Computed properties of Y4SiPTeSe (P2/m)

This crystal was modelled from Y4SiPSe2 (P2/m) by replacing 50% of the Se by Te in an ordered pattern.

Our DFT code relaxed the cell in r2SCAN, with our DFT code's soft PAW datasets, plane waves to 500 eV, Gaussian smearing of 0.1 eV. A copy was also relaxed with PBEsol (our DFT code), the machine-learned potential PET-OMat-S and TM (VASP).

Computing times, on virtual CPUs of a shared AMD EPYC server
Method | k-points | One run
r2SCAN (our DFT code) | 6×10×6 | 1.9 min on 1 CPU
r2SCAN (VASP) | 6×10×6 | not given
PBEsol (our DFT code) | 6×10×6 | 63 s on 1 CPU
revTPSS (VASP) | 6×10×6 | not given
TM (VASP) | 6×10×6 | not given
HSE06 (our DFT code) | 5×8×5 | 52 s on 6 CPUs
PET-OMat-S | n/a | under 1 s on 1 CPU
One run is the wall time to compute the 8-atom cell from scratch, at fixed geometry with those k-points, plus any analysis of its bands, orbitals and charges, which differs between methods.

The formation energy's elemental references include orthorhombic P. TM is Tao and Mo's meta-GGA, which comes from an expansion of the density matrix. The density of states is a broadened average over interpolated bands, and can be 20% or more from the value at the Fermi level itself.

Property | Method and value
Formation energy (eV/atom) | r2SCAN gives −1.686, PBEsol gives −1.507, PET-OMat-S gives −1.472, TM gives −1.542
Volume per atom (Å³) | r2SCAN gives 25.46, PBEsol gives 24.41, PET-OMat-S gives 25.40, TM gives 24.82
Bulk modulus (GPa) | r2SCAN gives 74, PBEsol gives 76, PET-OMat-S gives 68
Density of states within 0.4 eV of E_F (states/eV per atom) | r2SCAN gives 0.26, PBEsol gives 0.27, TM gives 0.26
Shear modulus (GPa) | r2SCAN gives 49, PBEsol gives 48, PET-OMat-S gives 42
Debye temperature from elasticity (K) | r2SCAN gives 349, PBEsol gives 344, PET-OMat-S gives 324

It has no band gap in r2SCAN, and the states at the Fermi level are mainly Y d. It has none in HSE06 either.

At 0 K, PBEsol finds no imaginary vibration at the zone centre. Its r2SCAN energy of mixing from Y4SiPSe2 and Y4SiPTe2 in the P2/m structure is +15 meV/atom.

The crystal is monoclinic (P2/m). Its primitive cell in fractional coordinates:
a, b, c = 7.161, 4.129, 7.29 Å; α, β, γ = 90°, 109.09°, 90°
Si 0 0 0
P 0.5 0.5 0
Te 0 0.5 0.5
Se 0.5 0 0.5
Y 0.2656 0 0.7802
Y 0.7344 0 0.2198
Y 0.2485 0.5 0.2273
Y 0.7515 0.5 0.7727